Relaxed structures: Y4CoGa3

One point defect at a time was put into Y4CoGa3: Ga vacancy (site 1 of 3); Co-on-Ga antisite (site 2 of 3). The perfect cell has 32 atoms. Its lattice was held, and the atoms relaxed.

Y4CoGa3 (Pmm2), relaxed in r2SCAN:
{"group": "Pmm2", "cell": {"a": 4.137, "b": 4.162, "c": 10.604}, "sites": [["Co", "1a", 0, 0, 0.2778], ["Ga", "1b", 0, 0.5, 0.7652], ["Ga", "1c", 0.5, 0, 0.4036], ["Ga", "1d", 0.5, 0.5, 0.9138], ["Y", "1a", 0, 0, 0.9949], ["Y", "1b", 0, 0.5, 0.4698], ["Y", "1c", 0.5, 0, 0.6956], ["Y", "1d", 0.5, 0.5, 0.2017]]}

Y4CoGa3 (Pmm2), relaxed in PBEsol:
{"group": "Pmm2", "cell": {"a": 4.059, "b": 4.126, "c": 10.503}, "sites": [["Co", "1b", 0, 0.5, 0.724], ["Ga", "1a", 0, 0, 0.5958], ["Ga", "1c", 0.5, 0, 0.0853], ["Ga", "1d", 0.5, 0.5, 0.2347], ["Y", "1a", 0, 0, 0.3068], ["Y", "1b", 0, 0.5, 0.0013], ["Y", "1c", 0.5, 0, 0.7989], ["Y", "1d", 0.5, 0.5, 0.5308]]}

Y4CoGa3 (Pmm2), relaxed in r2SCAN+rVV10:
{"group": "Pmm2", "cell": {"a": 4.125, "b": 4.14, "c": 10.568}, "sites": [["Co", "1c", 0.5, 0, 0.2772], ["Ga", "1a", 0, 0, 0.4039], ["Ga", "1b", 0, 0.5, 0.9138], ["Ga", "1d", 0.5, 0.5, 0.7653], ["Y", "1a", 0, 0, 0.6949], ["Y", "1b", 0, 0.5, 0.2015], ["Y", "1c", 0.5, 0, 0.9956], ["Y", "1d", 0.5, 0.5, 0.4702]]}

A neutral Ga vacancy (site 1 of 3) in Y4CoGa3 (Pmm2), 32-atom cell, relaxed in r2SCAN (doubtful: the result may have an error that comes from the set-up or the analysis):
{"group": "Fmm2", "cell": {"a": 8.273, "b": 16.649, "c": 21.208}, "sites": [["Co", "8b", 0.25, 0.25, 0.3908], ["Co", "8d", 0.2348, 0, 0.3828], ["Ga", "4a", 0, 0, 0.459], ["Ga", "8c", 0, 0.1267, 0.7075], ["Ga", "8c", 0, 0.1273, 0.2069], ["Ga", "8c", 0, 0.2476, 0.9487], ["Ga", "16e", 0.2497, 0.1262, 0.1325], ["Y", "4a", 0, 0, 0.1], ["Y", "4a", 0, 0, 0.6006], ["Y", "8b", 0.25, 0.25, 0.2509], ["Y", "8c", 0, 0.1108, 0.8526], ["Y", "8c", 0, 0.1177, 0.3517], ["Y", "8c", 0, 0.2488, 0.0964], ["Y", "8d", 0.2464, 0, 0.2449], ["Y", "16e", 0.2489, 0.1231, 0.9842]]}

A neutral Ga vacancy (site 1 of 3) in Y4CoGa3 (Pmm2), 32-atom cell, relaxed in PBEsol (doubtful: the result may have an error that comes from the set-up or the analysis):
{"group": "Fmm2", "cell": {"a": 8.253, "b": 16.235, "c": 21.006}, "sites": [["Co", "8b", 0.25, 0.25, 0.3893], ["Co", "8d", 0.2377, 0, 0.3835], ["Ga", "4a", 0, 0, 0.4578], ["Ga", "8c", 0, 0.1267, 0.708], ["Ga", "8c", 0, 0.1274, 0.2075], ["Ga", "8c", 0, 0.2493, 0.9498], ["Ga", "16e", 0.2495, 0.1264, 0.1323], ["Y", "4a", 0, 0, 0.0992], ["Y", "4a", 0, 0, 0.5991], ["Y", "8b", 0.25, 0.25, 0.2526], ["Y", "8c", 0, 0.1137, 0.8524], ["Y", "8c", 0, 0.1196, 0.3516], ["Y", "8c", 0, 0.2495, 0.0948], ["Y", "8d", 0.2469, 0, 0.2467], ["Y", "16e", 0.2458, 0.1219, 0.9837]]}

A neutral Ga vacancy (site 1 of 3) in Y4CoGa3 (Pmm2), 32-atom cell, relaxed in r2SCAN+rVV10 (doubtful: the result may have an error that comes from the set-up or the analysis):
{"group": "Fmm2", "cell": {"a": 8.25, "b": 16.559, "c": 21.136}, "sites": [["Co", "8b", 0.25, 0.25, 0.3904], ["Co", "8d", 0.2354, 0, 0.3829], ["Ga", "4a", 0, 0, 0.4589], ["Ga", "8c", 0, 0.1267, 0.7075], ["Ga", "8c", 0, 0.1272, 0.207], ["Ga", "8c", 0, 0.2481, 0.949], ["Ga", "16e", 0.2497, 0.1263, 0.1325], ["Y", "4a", 0, 0, 0.0994], ["Y", "4a", 0, 0, 0.6003], ["Y", "8b", 0.25, 0.25, 0.2511], ["Y", "8c", 0, 0.1115, 0.8525], ["Y", "8c", 0, 0.1182, 0.3517], ["Y", "8c", 0, 0.249, 0.0959], ["Y", "8d", 0.2465, 0, 0.2452], ["Y", "16e", 0.248, 0.1227, 0.9844]]}

A neutral Co-on-Ga antisite (site 2 of 3) in Y4CoGa3 (Pmm2), 32-atom cell, relaxed in r2SCAN (doubtful: the result may have an error that comes from the set-up or the analysis):
{"group": "Fmm2", "cell": {"a": 8.273, "b": 16.649, "c": 21.208}, "sites": [["Co", "4a", 0, 0, 0.0121], ["Co", "8c", 0, 0.1244, 0.2635], ["Co", "8c", 0, 0.1294, 0.7632], ["Ga", "4a", 0, 0, 0.5093], ["Ga", "8b", 0.25, 0.25, 0.0798], ["Ga", "8c", 0, 0.2459, 0.5057], ["Ga", "8d", 0.2486, 0, 0.5825], ["Ga", "16e", 0.2491, 0.1253, 0.8265], ["Y", "4a", 0, 0, 0.3587], ["Y", "4a", 0, 0, 0.865], ["Y", "8b", 0.25, 0.25, 0.2248], ["Y", "8c", 0, 0.1221, 0.1195], ["Y", "8c", 0, 0.1265, 0.6223], ["Y", "8c", 0, 0.2488, 0.3601], ["Y", "8d", 0.2453, 0, 0.7268], ["Y", "16e", 0.2366, 0.1172, 0.9743]]}

A neutral Co-on-Ga antisite (site 2 of 3) in Y4CoGa3 (Pmm2), 32-atom cell, relaxed in PBEsol (doubtful: the result may have an error that comes from the set-up or the analysis):
{"group": "Fmm2", "cell": {"a": 8.253, "b": 16.235, "c": 21.006}, "sites": [["Co", "4a", 0, 0, 0.0138], ["Co", "8c", 0, 0.124, 0.2624], ["Co", "8c", 0, 0.1288, 0.7628], ["Ga", "4a", 0, 0, 0.5084], ["Ga", "8b", 0.25, 0.25, 0.0803], ["Ga", "8c", 0, 0.2431, 0.5053], ["Ga", "8d", 0.2478, 0, 0.5828], ["Ga", "16e", 0.2492, 0.1252, 0.827], ["Y", "4a", 0, 0, 0.3591], ["Y", "4a", 0, 0, 0.8638], ["Y", "8b", 0.25, 0.25, 0.2246], ["Y", "8c", 0, 0.1223, 0.1203], ["Y", "8c", 0, 0.1263, 0.6242], ["Y", "8c", 0, 0.2487, 0.3598], ["Y", "8d", 0.2472, 0, 0.7266], ["Y", "16e", 0.2337, 0.1171, 0.9734]]}

A neutral Co-on-Ga antisite (site 2 of 3) in Y4CoGa3 (Pmm2), 32-atom cell, relaxed in r2SCAN+rVV10 (doubtful: the result may have an error that comes from the set-up or the analysis):
{"group": "Fmm2", "cell": {"a": 8.25, "b": 16.559, "c": 21.136}, "sites": [["Co", "4a", 0, 0, 0.0121], ["Co", "8c", 0, 0.1245, 0.2631], ["Co", "8c", 0, 0.1293, 0.763], ["Ga", "4a", 0, 0, 0.5092], ["Ga", "8b", 0.25, 0.25, 0.0799], ["Ga", "8c", 0, 0.2457, 0.5057], ["Ga", "8d", 0.2485, 0, 0.5825], ["Ga", "16e", 0.2492, 0.1253, 0.8267], ["Y", "4a", 0, 0, 0.359], ["Y", "4a", 0, 0, 0.8651], ["Y", "8b", 0.25, 0.25, 0.2247], ["Y", "8c", 0, 0.1222, 0.1198], ["Y", "8c", 0, 0.1264, 0.6226], ["Y", "8c", 0, 0.2488, 0.3603], ["Y", "8d", 0.2455, 0, 0.7267], ["Y", "16e", 0.2366, 0.1174, 0.974]]}
